Trigonal CaCd3Zn2S6 from first principles

This crystal was modelled from MgCd3Zn2S6 (P3m1; itself made from ZnS by substitution) by replacing Mg by Ca.

Method
We optimised the atoms and lattice with plane-wave PBEsol in VASP, keeping the symmetry. We then ran the hybrid HSE06@PBE (GPAW) on the result. For comparison we relaxed it with the machine-learned potential PET-MAD-S 1.6.

Computing times, on virtual CPUs of a shared Intel Xeon server
Method | k-points | One run
PBEsol (VASP) | 7×7×1 | not given
r2SCAN (Quantum ESPRESSO) | 7×7×1 | 8.4 min on 6 CPUs
HSE06@PBE (GPAW) | 4×4×1 | not given
PET-MAD-S 1.6 | n/a | under 1 s on 1 CPU
One run is the wall time to compute the 12-atom cell from scratch, at fixed geometry with those k-points, plus any analysis of its bands, orbitals and charges, which differs between methods.

The formation energy's elemental references include the S8 molecule.

Structure
Trigonal, P3m1 (No. 156), with a = 4.023 Å, c = 20.236 Å
Ca 1a (0, 0, 0.9943)
S 1b (1/3, 2/3, 0.9361), 1c (2/3, 1/3, 0.4710), 1c (2/3, 1/3, 0.7888), 1b (1/3, 2/3, 0.3001), 1a (0, 0, 0.6184), 1a (0, 0, 0.1283)
Zn 1b (1/3, 2/3, 0.8217), 1a (0, 0, 0.5039)
Cd 1c (2/3, 1/3, 0.3465), 1c (2/3, 1/3, 0.6644), 1b (1/3, 2/3, 0.1763)

Ca has 4 S at 2.60 to 2.71 Å; Zn has 4 S at 2.31 to 2.42 Å; Cd has 4 S at 2.50 to 2.52 Å.

Properties
Property | Method and value
Band gap (eV) | PBEsol gives 1.38, HSE06@PBE gives 2.44
Formation energy (eV/atom) | PBEsol gives −0.844, PET-MAD-S 1.6 gives −1.062
Volume per atom (Å³) | PBEsol gives 23.64, PET-MAD-S 1.6 gives 24.17
Harmonic-mean electron mass (m_e) | PBEsol gives 0.170
Harmonic-mean hole mass (m_e) | PBEsol gives 0.56
Mean electronic permittivity | PBEsol gives 5.78

In PBEsol the gap is nearly direct; the valence edge is mainly S p; the conduction edge is mainly S s, Zn s and Cd s.

Stability
At 0 K, PBEsol finds a vibration that is very soft or unstable.